Relaxed structures: SrLaVO4

The Sr and La atoms of SrLaVO4 were arranged in different patterns on the sites that they share. All patterns used one cell of 14 atoms with 4 of these sites, and the atoms and the lattice relaxed.

SrLaVO4 (I4mm), spin-polarized, relaxed in PBEsol:
{"group": "I4mm", "cell": {"a": 3.836, "c": 12.429}, "sites": [["La", "2a", 0, 0, 0.7141], ["O", "2a", 0, 0, 0.1921], ["O", "2a", 0, 0, 0.5261], ["O", "4b", 0, 0.5, 0.3525], ["Sr", "2a", 0, 0, 0.9988], ["V", "2a", 0, 0, 0.3581]]}

SrLaVO4 (Cmcm), spin-polarized, unstable to distortion according to a learned potential, relaxed in PBEsol:
{"group": "Cmcm", "cell": {"a": 5.414, "b": 12.456, "c": 5.425}, "sites": [["La", "4c", 0, 0.1112, 0.75], ["O", "4c", 0, 0.0782, 0.25], ["O", "4c", 0, 0.4119, 0.25], ["O", "8d", 0.25, 0.25, 0], ["Sr", "4c", 0, 0.3952, 0.75], ["V", "4c", 0, 0.2508, 0.25]]}

SrLaVO4 (Cmmm), spin-polarized, unstable to distortion according to a learned potential, relaxed in PBEsol:
{"group": "Cmmm", "cell": {"a": 5.436, "b": 12.468, "c": 5.406}, "sites": [["La", "4j", 0, 0.1415, 0.5], ["O", "4i", 0, 0.1634, 0], ["O", "4j", 0, 0.3304, 0.5], ["O", "8o", 0.2458, 0, 0.2548], ["Sr", "4i", 0, 0.3576, 0], ["V", "2a", 0, 0, 0], ["V", "2c", 0, 0.5, 0.5]]}
